Relaxed structures: AuCuSn2

Films of AuCuSn2 with (11-20) faces were cut to different thicknesses. Each has the bulk's composition, and bare surfaces. Indices refer to the conventional cell of the ordered crystal (R-3). On the hexagonal axes of the simpler crystal in which Cu and Au aren't told apart, (11-20) is of the type {10-10}. The in-plane lattice was held at the bulk's, and all atoms relaxed.

The (11-20) surface of AuCuSn2 (R-3), 3.7 Å film, relaxed in r2SCAN:
12
Lattice="6.7999 0.0048 0 -1.2068 9.9589 0 0 0 15.6399" pbc="T T F"
Sn 5.105 4.015 6.64
Sn 2.477 7.535 6.87
Sn 1.031 0.823 7.1
Au 5.064 6.615 7.572
Cu 3.4 0.002 7.82
Cu 5.373 1.639 7.783
Au 2.797 4.982 7.82
Cu 0.22 8.325 7.857
Au 0.529 3.349 8.068
Sn 4.562 9.141 8.54
Sn 3.116 2.429 8.77
Sn 0.489 5.949 9

The (11-20) surface of AuCuSn2 (R-3), 3.7 Å film, relaxed in PBEsol:
12
Lattice="6.7571 0.0012 0 -1.2044 9.8992 0 0 0 15.6399" pbc="T T F"
Sn 5.078 3.986 6.662
Sn 2.451 7.49 6.872
Sn 1.025 0.82 7.083
Au 5.016 6.58 7.56
Cu 3.379 0.001 7.82
Cu 5.345 1.617 7.785
Au 2.776 4.95 7.82
Cu 0.208 8.283 7.855
Au 0.536 3.32 8.08
Sn 4.527 9.08 8.557
Sn 3.101 2.411 8.768
Sn 0.475 5.915 8.977

The (11-20) surface of AuCuSn2 (R-3), 7.3 Å film, relaxed in r2SCAN:
24
Lattice="6.7999 0.0048 0 -1.2068 9.9589 0 0 0 19.3067" pbc="T T F"
Sn 1.184 0.84 6.735
Sn 5.212 4.079 6.738
Sn 2.642 7.543 6.818
Au 5.229 6.724 7.439
Cu 5.531 1.67 7.781
Cu 0.385 8.381 7.813
Cu 2.282 9.959 7.897
Au 0.759 3.289 7.986
Au 2.988 5.121 8.12
Sn 4.729 9.206 8.487
Sn 3.278 2.44 8.841
Sn 0.492 5.895 9.013
Sn 1.098 9.046 10.294
Sn 6.318 2.547 10.466
Sn 3.661 5.739 10.82
Au 5.401 9.825 11.187
Au 2.038 1.693 11.321
Cu 6.108 4.987 11.41
Cu 4.065 3.316 11.525
Cu 1.204 6.56 11.494
Au 3.161 8.221 11.868
Sn 5.748 7.403 12.488
Sn 4.384 0.908 12.569
Sn 1.613 4.142 12.571

The (11-20) surface of AuCuSn2 (R-3), 7.3 Å film, relaxed in PBEsol:
24
Lattice="6.7571 0.0012 0 -1.2044 9.8992 0 0 0 19.3067" pbc="T T F"
Sn 5.111 4.029 6.739
Sn 2.507 7.541 6.83
Sn 1.031 0.739 6.923
Au 5 6.657 7.669
Cu 3.379 0.005 7.934
Cu 5.422 1.601 7.869
Au 0.682 3.248 7.924
Au 2.796 5.008 7.85
Cu 0.24 8.276 7.915
Sn 4.545 9.112 8.822
Sn 3.195 2.439 8.886
Sn 0.439 5.826 9.015
Sn 1.133 9.023 10.292
Sn 6.339 2.512 10.421
Sn 3.784 5.739 10.485
Au 2.094 1.702 11.383
Cu 4.111 3.351 11.437
Cu 6.154 4.946 11.373
Cu 1.332 6.574 11.392
Au 5.533 9.843 11.456
Au 3.329 8.193 11.637
Sn 1.745 4.211 12.383
Sn 5.822 7.31 12.477
Sn 4.422 0.922 12.568

The (11-20) surface of AuCuSn2 (R-3), 11.0 Å film, relaxed in r2SCAN:
36
Lattice="6.7999 0.0048 0 -1.2068 9.9589 0 0 0 22.9735" pbc="T T F"
Sn 5.184 4.211 6.663
Sn 1.136 0.858 6.819
Sn 2.591 7.707 6.816
Cu 5.501 1.742 7.85
Au 2.827 5.132 7.833
Au 0.702 3.369 7.913
Au 5.038 6.785 7.876
Cu 0.291 8.427 7.916
Cu 3.455 0.074 8.035
Sn 3.259 2.565 8.817
Sn 4.709 9.351 8.81
Sn 0.516 5.966 9.068
Sn 6.408 2.565 10.336
Sn 1.199 9.065 10.294
Sn 3.862 5.788 10.426
Au 2.158 1.755 11.288
Au 0 0 11.487
Cu 4.178 3.391 11.466
Cu -0.603 4.979 11.487
Cu 1.415 6.572 11.508
Au 3.435 8.209 11.685
Sn 1.731 4.175 12.548
Sn -0.815 7.399 12.638
Sn 4.394 0.899 12.68
Sn 5.077 3.998 13.906
Sn 0.884 0.613 14.164
Sn 2.334 7.398 14.157
Cu 2.138 9.889 14.939
Cu 5.303 1.537 15.058
Au 0.555 3.179 15.097
Au 2.766 4.832 15.14
Au 4.891 6.595 15.061
Cu 0.092 8.222 15.124
Sn 3.002 2.257 16.157
Sn 4.458 9.106 16.154
Sn 0.409 5.752 16.31

The (11-20) surface of AuCuSn2 (R-3), 11.0 Å film, relaxed in PBEsol:
36
Lattice="6.7571 0.0012 0 -1.2044 9.8992 0 0 0 22.9735" pbc="T T F"
Sn 5.097 4.076 6.702
Sn 2.504 7.573 6.825
Sn 1.049 0.751 6.879
Au 2.759 5.011 7.83
Au 4.964 6.662 7.837
Cu 5.413 1.636 7.904
Au 0.669 3.271 7.889
Cu 0.221 8.29 7.939
Cu 3.387 0.02 7.99
Sn 3.179 2.462 8.918
Sn 4.569 9.171 8.894
Sn 0.459 5.846 9.101
Sn 6.359 2.542 10.333
Sn 1.157 9.015 10.265
Sn 3.819 5.713 10.38
Au 2.119 1.733 11.411
Au 0 0 11.487
Cu 4.14 3.358 11.487
Cu -0.602 4.95 11.487
Cu 1.412 6.542 11.487
Au 3.433 8.167 11.562
Sn 1.734 4.187 12.593
Sn -0.806 7.358 12.641
Sn 4.396 0.885 12.708
Sn 5.094 4.055 13.872
Sn 0.984 0.729 14.08
Sn 2.374 7.439 14.055
Cu 5.332 1.611 15.034
Cu 2.165 9.88 14.983
Au 0.589 3.238 15.137
Au 2.794 4.889 15.144
Au 4.884 6.63 15.085
Cu 0.139 8.264 15.07
Sn 3.048 2.328 16.148
Sn 4.504 9.149 16.094
Sn 0.456 5.825 16.272
